Relaxed structures: TaNbW5Mo

One point defect at a time was put into TaNbW5Mo: W-on-Ta antisite; W vacancy (next to 1 Mo, 1 Nb, 3 Ta and 9 W). The perfect cell has 32 atoms. Its lattice was held, and the atoms relaxed.

A neutral W-on-Ta antisite in TaNbW5Mo (R3m), 32-atom cell, relaxed in r2SCAN (VASP):
{"group": "R3m", "cell": {"a": 9.05, "c": 22.137}, "sites": [["Mo", "3a", 0, 0, 0.5004], ["Mo", "9b", 0, 0.5, 0.5004], ["Nb", "3a", 0, 0, 0.7499], ["Nb", "9b", 0.0001, 0.5001, 0.7499], ["Ta", "9b", 0.1667, 0.3334, 0.333], ["W", "3a", 0, 0, 0.1263], ["W", "3a", 0, 0, 0.2501], ["W", "3a", 0, 0, 0.3751], ["W", "3a", 0, 0, 0.623], ["W", "3a", 0, 0, 0.8755], ["W", "3a", 0, 0, 0.9996], ["W", "9b", 0.0006, 0.5003, 0.8748], ["W", "9b", 0.0023, 0.5011, 0.6231], ["W", "9b", 0.1667, 0.3334, 0.5834], ["W", "9b", 0.167, 0.3339, 0.4604], ["W", "9b", 0.168, 0.3359, 0.7083]]}

A neutral W-on-Ta antisite in TaNbW5Mo (R3m), 32-atom cell, relaxed in PBEsol (GPAW):
{"group": "R3m", "cell": {"a": 8.989, "c": 21.997}, "sites": [["Mo", "3a", 0, 0, 0.5004], ["Mo", "9b", 0, 0.5, 0.5003], ["Nb", "3a", 0, 0, 0.75], ["Nb", "9b", 0.0002, 0.5001, 0.75], ["Ta", "9b", 0.1667, 0.3334, 0.333], ["W", "3a", 0, 0, 0.1262], ["W", "3a", 0, 0, 0.25], ["W", "3a", 0, 0, 0.3752], ["W", "3a", 0, 0, 0.6231], ["W", "3a", 0, 0, 0.8754], ["W", "3a", 0, 0, 0.9996], ["W", "9b", 0.0006, 0.5003, 0.8747], ["W", "9b", 0.0021, 0.5011, 0.6232], ["W", "9b", 0.1667, 0.3334, 0.5834], ["W", "9b", 0.167, 0.3339, 0.4603], ["W", "9b", 0.1679, 0.3358, 0.7084]]}

A neutral W vacancy (next to 1 Mo, 1 Nb, 3 Ta and 9 W) in TaNbW5Mo (R3m), 32-atom cell, relaxed in r2SCAN (VASP):
{"group": "R3m", "cell": {"a": 9.05, "c": 22.137}, "sites": [["Mo", "3a", 0, 0, 0.0032], ["Mo", "9b", 0.1668, 0.3337, 0.3338], ["Nb", "3a", 0, 0, 0.2485], ["Nb", "9b", 0.1681, 0.3363, 0.583], ["Ta", "3a", 0, 0, 0.4997], ["Ta", "9b", 0.172, 0.344, 0.8318], ["W", "3a", 0, 0, 0.3747], ["W", "3a", 0, 0, 0.6281], ["W", "3a", 0, 0, 0.7512], ["W", "3a", 0, 0, 0.8755], ["W", "9b", 0.0004, 0.5002, 0.7507], ["W", "9b", 0.1672, 0.3343, 0.9604], ["W", "9b", 0.1673, 0.3345, 0.456], ["W", "9b", 0.1678, 0.3355, 0.7077], ["W", "9b", 0.1682, 0.3365, 0.2087]]}

A neutral W vacancy (next to 1 Mo, 1 Nb, 3 Ta and 9 W) in TaNbW5Mo (R3m), 32-atom cell, relaxed in PBEsol (GPAW):
{"group": "R3m", "cell": {"a": 8.989, "c": 21.997}, "sites": [["Mo", "3a", 0, 0, 0.0032], ["Mo", "9b", 0.1669, 0.3339, 0.3337], ["Nb", "3a", 0, 0, 0.2489], ["Nb", "9b", 0.168, 0.3361, 0.5831], ["Ta", "3a", 0, 0, 0.4997], ["Ta", "9b", 0.172, 0.344, 0.8317], ["W", "3a", 0, 0, 0.3746], ["W", "3a", 0, 0, 0.6279], ["W", "3a", 0, 0, 0.751], ["W", "3a", 0, 0, 0.8755], ["W", "9b", 0.0005, 0.5003, 0.7506], ["W", "9b", 0.1672, 0.3344, 0.9603], ["W", "9b", 0.1673, 0.3345, 0.4561], ["W", "9b", 0.1678, 0.3355, 0.7076], ["W", "9b", 0.1682, 0.3364, 0.2089]]}
